Relaxed structures: AgGaSe2

The amount of Pb in AgGaSe2 was varied, by putting it in place of one Ga atom in cells of 32 and 16 atoms. In each cell the atoms and the lattice relaxed.

Pb substituting for Ga in AgGaSe2 (I-42d), 12.5% Pb, relaxed in PBE (VASP):
{"group": "I-4", "cell": {"a": 8.582, "c": 23.028}, "sites": [["Ag", "4e", 0, 0, 0.2463], ["Ag", "4f", 0, 0.5, 0.5077], ["Ag", "8g", 0.2461, 0.2494, 0.1228], ["Ga", "2a", 0, 0, 0], ["Ga", "2b", 0, 0, 0.5], ["Ga", "2c", 0, 0.5, 0.25], ["Ga", "8g", 0.2364, 0.2556, 0.3787], ["Pb", "2d", 0, 0.5, 0.75], ["Se", "8g", 0.0074, 0.2434, 0.4428], ["Se", "8g", 0.0146, 0.7333, 0.1867], ["Se", "8g", 0.0163, 0.7659, 0.6787], ["Se", "8g", 0.0196, 0.2306, 0.936]]}

Pb substituting for Ga in AgGaSe2 (I-42d), 12.5% Pb, relaxed in r2SCAN (VASP):
{"group": "I-4", "cell": {"a": 8.518, "c": 22.578}, "sites": [["Ag", "4e", 0, 0, 0.2449], ["Ag", "4f", 0, 0.5, 0.5094], ["Ag", "8g", 0.2466, 0.2491, 0.1223], ["Ga", "2a", 0, 0, 0], ["Ga", "2b", 0, 0, 0.5], ["Ga", "2c", 0, 0.5, 0.25], ["Ga", "8g", 0.2348, 0.2558, 0.3787], ["Pb", "2d", 0, 0.5, 0.75], ["Se", "8g", 0.0086, 0.2428, 0.4434], ["Se", "8g", 0.0159, 0.7308, 0.1865], ["Se", "8g", 0.0179, 0.7662, 0.6785], ["Se", "8g", 0.0223, 0.2281, 0.9356]]}

Pb substituting for Ga in AgGaSe2 (I-42d), 25% Pb, relaxed in PBE (VASP):
16
Lattice="-3.0382 3.0441 5.8829 3.0382 -3.0441 5.8829 6.0945 6.1062 0" pbc="T T T"
Ag 6.09 3.058 3.068
Se 4.525 4.724 4.36
Se 1.307 1.482 4.609
Ag 2.976 -2.972 5.89
Ag 3.11 2.982 5.89
Ga 0.162 6.13 5.873
Ga 5.941 6.074 5.873
Se 1.62 4.743 7.233
Se 4.484 7.46 7.233
Se 4.797 1.49 7.327
Se 7.383 4.625 7.327
Ag 3.043 0.005 8.764
Pb 0.004 3.049 8.821
Ga 6.09 3.058 8.774
Se 4.617 4.435 10.243
Se 1.741 1.571 10.492

Pb substituting for Ga in AgGaSe2 (I-42d), 25% Pb, relaxed in r2SCAN (VASP):
16
Lattice="-3.019 3.0181 5.7644 3.019 -3.0181 5.7644 6.0614 6.0596 0" pbc="T T T"
Ag 6.056 3.036 3.045
Se 4.48 4.699 4.272
Se 1.27 1.449 4.518
Ag 2.966 -2.913 5.771
Ag 3.084 2.925 5.771
Ga 5.875 6.025 5.753
Ga 0.198 6.083 5.753
Se 1.621 4.705 7.094
Se 4.452 7.402 7.094
Se 4.808 1.476 7.172
Se 7.303 4.595 7.172
Ag 3.025 0.006 8.548
Pb 0.006 3.024 8.645
Ga 6.056 3.036 8.596
Se 4.612 4.391 10.037
Se 1.76 1.581 10.283
